Relaxed structures: TaNbO4

In TaNbO4, every Nb atom was replaced by Ti, V, Mo or W. Each began in the structure of TaNbO4, and the atoms and the lattice relaxed within its symmetry.

TaNbO4 (Cmmm), unstable to distortion according to a learned potential, relaxed in revPBE (SIESTA):
{"group": "Cmmm", "cell": {"a": 7.062, "b": 7.065, "c": 2.917}, "sites": [["Nb", "2c", 0, 0.5, 0.5], ["O", "4h", 0.2081, 0, 0.5], ["O", "4i", 0, 0.2851, 0], ["Ta", "2a", 0, 0, 0]]}

TaTiO4 (Cmmm), spin-polarized, relaxed in revPBE (SIESTA):
{"group": "Cmmm", "cell": {"a": 6.691, "b": 6.834, "c": 3.04}, "sites": [["O", "4g", 0.1992, 0.5, 0], ["O", "4j", 0, 0.1977, 0.5], ["Ta", "2a", 0, 0, 0], ["Ti", "2c", 0, 0.5, 0.5]]}

TaVO4 (Cmmm), spin-polarized, relaxed in revPBE (SIESTA):
{"group": "Cmmm", "cell": {"a": 6.626, "b": 6.772, "c": 3.057}, "sites": [["O", "4g", 0.1988, 0.5, 0], ["O", "4j", 0, 0.1934, 0.5], ["Ta", "2a", 0, 0, 0], ["V", "2c", 0, 0.5, 0.5]]}

TaTiO4 (Cmmm), held on the lattice of TaNbO4, spin-polarized, relaxed in PBE (VASP):
{"group": "Cmmm", "cell": {"a": 7.036, "b": 7.042, "c": 2.906}, "sites": [["O", "4h", 0.2025, 0, 0.5], ["O", "4i", 0, 0.2975, 0], ["Ta", "2a", 0, 0, 0], ["Ti", "2c", 0, 0.5, 0.5]]}

TaTiO4 (Cmmm), held on the lattice of TaNbO4, spin-polarized, relaxed in revPBE (SIESTA):
{"group": "Cmmm", "cell": {"a": 7.063, "b": 7.065, "c": 2.917}, "sites": [["O", "4h", 0.2003, 0, 0.5], ["O", "4i", 0, 0.2978, 0], ["Ta", "2a", 0, 0, 0], ["Ti", "2c", 0, 0.5, 0.5]]}
